Relaxed structures: Cs2Ni3P2I2

The amount of Cu in Cs2Ni3P2I2 was varied, by putting it in place of one Ni atom (site 2 of 2) in cells of 36 and 18 atoms. In each cell the atoms and the lattice relaxed.

Cu substituting for Ni (site 2 of 2) in Cs2Ni3P2I2 (Fmm2), 8.33% Cu, spin-polarized, relaxed in PBEsol (VASP):
{"group": "Imm2", "cell": {"a": 12.605, "b": 14.92, "c": 10.973}, "sites": [["Cs", "4d", 0, 0.1447, 0.5011], ["Cs", "4d", 0, 0.3547, 0.9967], ["Cs", "8e", 0.2493, 0.1438, 0.9985], ["Cu", "2a", 0, 0, 0.9897], ["I", "4d", 0, 0.1246, 0.1737], ["I", "4d", 0, 0.3736, 0.668], ["I", "8e", 0.2459, 0.3722, 0.1681], ["Ni", "2b", 0, 0.5, 0.5082], ["Ni", "4c", 0.122, 0.5, 0.748], ["Ni", "4c", 0.1246, 0, 0.2531], ["Ni", "4c", 0.1262, 0.5, 0.2476], ["Ni", "4c", 0.1324, 0, 0.7423], ["Ni", "4c", 0.2483, 0.5, 0.0096], ["P", "4d", 0, 0.0793, 0.8125], ["P", "4d", 0, 0.4242, 0.3376], ["P", "8e", 0.2475, 0.4241, 0.8389]]}

Cu substituting for Ni (site 2 of 2) in Cs2Ni3P2I2 (Fmm2), 16.7% Cu, spin-polarized, relaxed in PBEsol (VASP):
18
Lattice="-6.3167 0 0 0 -7.4489 -5.5092 0 -7.4489 5.5092" pbc="T T T"
I 0 -9.287 -3.601
I 0 -5.611 -3.601
Ni -4.746 -7.449 -2.676
Ni -1.571 -7.449 -2.676
P -3.158 -8.584 -1.7
P -3.158 -6.314 -1.7
Cs -3.158 -12.759 -0.009
Cs 0 -9.643 -0.003
Cs 0 -5.255 -0.003
Cs -3.158 -2.139 -0.009
Ni -3.158 -7.449 0.175
I -3.158 -9.404 1.87
I -3.158 -5.494 1.87
Ni -4.644 -7.449 2.664
Ni -1.672 -7.449 2.664
P 0 -8.629 3.433
P 0 -6.269 3.433
Cu 0 -7.449 5.377
